Relaxed structures: InGaSe2

In a sheet of InGaSe2, every In atom was replaced by Na, Hg or Tl. Each began in the structure of InGaSe2, and the atoms and the in-plane lattice relaxed within its symmetry.

A sheet of NaGaSe2, unstable to distortion according to a learned potential, relaxed in PBEsol (GPAW):
4
Lattice="3.6284 0 0 -1.8142 3.1423 0 0 0 18.3058" pbc="T T F"
Se 1.814 1.047 5.899
Na 0 2.095 7.857
Ga 0 2.095 10.907
Se 1.814 1.047 12.185

A sheet of HgGaSe2, relaxed in PBEsol (GPAW):
4
Lattice="3.6139 0 0 -1.807 3.1297 0 0 0 17.9877" pbc="T T F"
Se 1.807 1.043 6.094
Hg 0 2.086 7.946
Ga 0 2.086 10.444
Se 1.807 1.043 11.714

A sheet of TlGaSe2, relaxed in PBEsol (GPAW):
4
Lattice="3.9011 0 0 -1.9506 3.3785 0 0 0 18.1604" pbc="T T F"
Se 1.951 1.126 6.487
Tl 0 2.252 7.913
Ga 0 2.252 10.517
Se 1.951 1.126 11.634

A sheet of NaGaSe2, held on the lattice of InGaSe2, relaxed in PBEsol (GPAW):
4
Lattice="3.8616 0 0 -1.9308 3.3443 0 0 0 18.1137" pbc="T T F"
Se 1.931 1.115 5.987
Na 0 2.23 7.728
Ga 0 2.23 10.789
Se 1.931 1.115 11.942
